Relaxed structures: Zn2SSe

A uniaxial stress strained Zn2SSe along [100]. Positive strain is tensile. Indices refer to the conventional cell of the ordered crystal (Cm). On the hexagonal axes of the simpler crystal in which S and Se aren't told apart, [100] is of the type <10-12>. The atoms and the rest of the lattice relaxed, so that the only stress is the imposed one.

Zn2SSe (Cm), relaxed in r2SCAN (VASP):
{"group": "Cm", "cell": {"a": 14.478, "b": 3.904, "c": 6.756, "beta": 117.77}, "sites": [["S", "2a", 0.065, 0, 0.3997], ["S", "2a", 0.3104, 0.5, 0.4768], ["Se", "2a", 0.0603, 0.5, 0.892], ["Se", "2a", 0.315, 0, 0.9818], ["Zn", "2a", 0.0052, 0.5, 0.1826], ["Zn", "2a", 0.2494, 0, 0.5754], ["Zn", "2a", 0.2502, 0.5, 0.091], ["Zn", "2a", 0.4944, 0.5, 0.6507]]}

Zn2SSe (Cm), -1% uniaxial strain along [100], relaxed in r2SCAN (VASP):
{"group": "Cm", "cell": {"a": 14.334, "b": 3.913, "c": 6.749, "beta": 117.27}, "sites": [["S", "2a", 0.0647, 0, 0.3982], ["S", "2a", 0.3101, 0.5, 0.4767], ["Se", "2a", 0.0602, 0.5, 0.8906], ["Se", "2a", 0.3148, 0, 0.9816], ["Zn", "2a", 0.0055, 0.5, 0.183], ["Zn", "2a", 0.2495, 0, 0.5763], ["Zn", "2a", 0.2506, 0.5, 0.0921], ["Zn", "2a", 0.4946, 0.5, 0.6515]]}

Zn2SSe (Cm), -1% uniaxial strain along [100], relaxed in PBEsol (VASP):
{"group": "Cm", "cell": {"a": 14.259, "b": 3.893, "c": 6.715, "beta": 117.24}, "sites": [["S", "2a", 0.0647, 0, 0.3979], ["S", "2a", 0.3101, 0.5, 0.4772], ["Se", "2a", 0.0601, 0.5, 0.8903], ["Se", "2a", 0.3148, 0, 0.9815], ["Zn", "2a", 0.0056, 0.5, 0.1831], ["Zn", "2a", 0.2493, 0, 0.5761], ["Zn", "2a", 0.2507, 0.5, 0.093], ["Zn", "2a", 0.4946, 0.5, 0.6509]]}

Zn2SSe (Cm), -0.5% uniaxial strain along [100], relaxed in r2SCAN (VASP):
{"group": "Cm", "cell": {"a": 14.407, "b": 3.908, "c": 6.752, "beta": 117.52}, "sites": [["S", "2a", 0.0649, 0, 0.3989], ["S", "2a", 0.3103, 0.5, 0.4768], ["Se", "2a", 0.0602, 0.5, 0.8913], ["Se", "2a", 0.3149, 0, 0.9817], ["Zn", "2a", 0.0053, 0.5, 0.1828], ["Zn", "2a", 0.2494, 0, 0.5758], ["Zn", "2a", 0.2504, 0.5, 0.0916], ["Zn", "2a", 0.4945, 0.5, 0.6511]]}

Zn2SSe (Cm), -0.5% uniaxial strain along [100], relaxed in PBEsol (VASP):
{"group": "Cm", "cell": {"a": 14.331, "b": 3.888, "c": 6.718, "beta": 117.5}, "sites": [["S", "2a", 0.0648, 0, 0.3986], ["S", "2a", 0.3103, 0.5, 0.4774], ["Se", "2a", 0.0603, 0.5, 0.8911], ["Se", "2a", 0.3149, 0, 0.9816], ["Zn", "2a", 0.0055, 0.5, 0.1827], ["Zn", "2a", 0.2491, 0, 0.5755], ["Zn", "2a", 0.2506, 0.5, 0.0925], ["Zn", "2a", 0.4945, 0.5, 0.6506]]}

Zn2SSe (Cm), +0.5% uniaxial strain along [100], relaxed in r2SCAN (VASP):
{"group": "Cm", "cell": {"a": 14.483, "b": 3.899, "c": 6.758, "beta": 117.48}, "sites": [["S", "2a", 0.0651, 0, 0.7301], ["S", "2a", 0.3106, 0.5, 0.144], ["Se", "2a", 0.0606, 0.5, 0.2285], ["Se", "2a", 0.3152, 0, 0.6483], ["Zn", "2a", 0.005, 0.5, 0.828], ["Zn", "2a", 0.2491, 0, 0.9234], ["Zn", "2a", 0.2502, 0.5, 0.4097], ["Zn", "2a", 0.4942, 0.5, 0.3381]]}

Zn2SSe (Cm), +0.5% uniaxial strain along [100], relaxed in PBEsol (VASP):
{"group": "Cm", "cell": {"a": 14.407, "b": 3.879, "c": 6.723, "beta": 117.49}, "sites": [["S", "2a", 0.1894, 0, 0.8566], ["S", "2a", 0.4349, 0.5, 0.2699], ["Se", "2a", 0.1848, 0.5, 0.3516], ["Se", "2a", 0.4394, 0, 0.7714], ["Zn", "2a", 0.0058, 0, 0.6614], ["Zn", "2a", 0.2497, 0, 0.5908], ["Zn", "2a", 0.2512, 0.5, 0.0768], ["Zn", "2a", 0.4948, 0, 0.1716]]}

Zn2SSe (Cm), +1% uniaxial strain along [100], relaxed in r2SCAN (VASP):
{"group": "Cm", "cell": {"a": 14.476, "b": 3.895, "c": 6.76, "beta": 117.13}, "sites": [["S", "2a", 0.0652, 0, 0.7296], ["S", "2a", 0.3107, 0.5, 0.1441], ["Se", "2a", 0.0607, 0.5, 0.228], ["Se", "2a", 0.3153, 0, 0.6484], ["Zn", "2a", 0.005, 0.5, 0.828], ["Zn", "2a", 0.2489, 0, 0.9236], ["Zn", "2a", 0.2501, 0.5, 0.41], ["Zn", "2a", 0.4941, 0.5, 0.3382]]}

Zn2SSe (Cm), +1% uniaxial strain along [100], relaxed in PBEsol (VASP):
{"group": "Cm", "cell": {"a": 14.398, "b": 3.875, "c": 6.725, "beta": 117.13}, "sites": [["S", "2a", 0.0652, 0, 0.7297], ["S", "2a", 0.3107, 0.5, 0.1435], ["Se", "2a", 0.0607, 0.5, 0.2282], ["Se", "2a", 0.3153, 0, 0.6484], ["Zn", "2a", 0.005, 0.5, 0.8285], ["Zn", "2a", 0.2487, 0, 0.9234], ["Zn", "2a", 0.2502, 0.5, 0.4095], ["Zn", "2a", 0.4941, 0.5, 0.3388]]}

Zn2SSe (Cm), +1% uniaxial strain along [100], other dimensions held, relaxed in r2SCAN (VASP):
{"group": "Cm", "cell": {"a": 14.536, "b": 3.904, "c": 6.77, "beta": 117.34}, "sites": [["S", "2a", 0.0652, 0, 0.7298], ["S", "2a", 0.3106, 0.5, 0.1443], ["Se", "2a", 0.0607, 0.5, 0.2283], ["Se", "2a", 0.3153, 0, 0.6486], ["Zn", "2a", 0.005, 0.5, 0.8279], ["Zn", "2a", 0.249, 0, 0.9235], ["Zn", "2a", 0.2501, 0.5, 0.4099], ["Zn", "2a", 0.494, 0.5, 0.3378]]}

Zn2SSe (Cm), +1% uniaxial strain along [100], other dimensions held, relaxed in PBEsol (VASP):
{"group": "Cm", "cell": {"a": 14.463, "b": 3.884, "c": 6.735, "beta": 117.35}, "sites": [["S", "2a", 0.1893, 0, 0.8563], ["S", "2a", 0.4349, 0.5, 0.2699], ["Se", "2a", 0.1847, 0.5, 0.3515], ["Se", "2a", 0.4392, 0, 0.7713], ["Zn", "2a", 0.0059, 0, 0.6615], ["Zn", "2a", 0.2498, 0, 0.5908], ["Zn", "2a", 0.2513, 0.5, 0.077], ["Zn", "2a", 0.495, 0, 0.1717]]}
